Relaxed structures: LaRhAl5

One point defect at a time was put into LaRhAl5: La-on-Rh antisite; La vacancy; H interstitial. The perfect cell has 28 atoms. Its lattice was held, and the atoms relaxed.

A neutral La vacancy in LaRhAl5 (P4/mmm), 28-atom cell, relaxed in r2SCAN:
{"group": "I4/mmm", "cell": {"a": 8.722, "c": 14.211}, "sites": [["Al", "8h", 0.2339, 0.2339, 0], ["Al", "16n", 0, 0.2388, 0.1504], ["Al", "16n", 0, 0.2544, 0.3411], ["La", "2b", 0, 0, 0.5], ["La", "4c", 0, 0.5, 0], ["Rh", "4d", 0, 0.5, 0.25], ["Rh", "4e", 0, 0, 0.2541]]}

A neutral La vacancy in LaRhAl5 (P4/mmm), 28-atom cell, relaxed in PBEsol:
{"group": "I4/mmm", "cell": {"a": 8.669, "c": 14.142}, "sites": [["Al", "8h", 0.236, 0.236, 0], ["Al", "16n", 0, 0.24, 0.1502], ["Al", "16n", 0, 0.2538, 0.3427], ["La", "2b", 0, 0, 0.5], ["La", "4c", 0, 0.5, 0], ["Rh", "4d", 0, 0.5, 0.25], ["Rh", "4e", 0, 0, 0.2538]]}

A neutral H interstitial in LaRhAl5 (P4/mmm), 28-atom cell, relaxed in r2SCAN:
29
Lattice="0 8.7223 0 -8.7223 0 0 4.3612 -4.3612 7.1056" pbc="T T T"
La -4.393 -0.006 0.049
Al -2.261 2.181 0.033
La -4.393 4.367 0.049
Al -6.579 6.542 0.035
Al -2.178 6.542 0.044
La -0.003 0.055 0.073
La -0.003 4.306 0.073
H -8.009 2.181 0.877
Al -6.546 -0.075 2.302
Al -2.217 -0.024 2.27
Al -4.42 2.181 2.271
Al -6.546 4.436 2.302
Al -2.217 4.385 2.27
Al -4.36 6.542 2.272
Al -0.045 6.542 2.259
Al -0.274 2.181 2.378
Rh -4.382 0 3.608
Rh -0.017 0.006 3.596
Rh -4.382 4.361 3.608
Rh -0.017 4.355 3.596
Al -4.402 -2.181 4.914
Al 0.023 -2.181 4.919
Al -2.201 0.014 4.931
Al -4.373 2.181 4.945
Al -2.201 4.347 4.931
Al 2.165 0.016 4.952
Al 0.041 2.181 4.972
Al 2.165 4.345 4.952
Al -2.114 -2.181 6.895

A neutral H interstitial in LaRhAl5 (P4/mmm), 28-atom cell, relaxed in PBEsol:
29
Lattice="0 8.6691 0 -8.6691 0 0 4.3346 -4.3346 7.0708" pbc="T T T"
La -4.362 -0.008 0.049
Al -2.244 2.167 0.015
La -4.362 4.342 0.049
Al -6.538 6.502 0.036
La -0.004 0.056 0.073
La -0.004 4.279 0.073
Al -2.16 6.502 0.05
H -8.005 2.167 0.849
Al 0.003 6.502 2.235
Al -2.202 -0.074 2.251
Al -6.508 -0.007 2.272
Al -4.342 2.167 2.25
Al -6.508 4.341 2.272
Al -2.202 4.409 2.251
Al -4.38 6.502 2.251
Al -0.324 2.167 2.363
Rh -4.353 0.001 3.59
Rh -0.016 0.006 3.579
Rh -4.353 4.334 3.59
Rh -0.016 4.328 3.579
Al -4.351 -2.167 4.9
Al 0 -2.167 4.903
Al -2.185 0.04 4.919
Al 2.154 -0.013 4.934
Al -4.371 2.167 4.934
Al -2.185 4.294 4.919
Al 2.154 4.348 4.934
Al 0.072 2.167 4.956
Al -2.094 -2.167 6.901
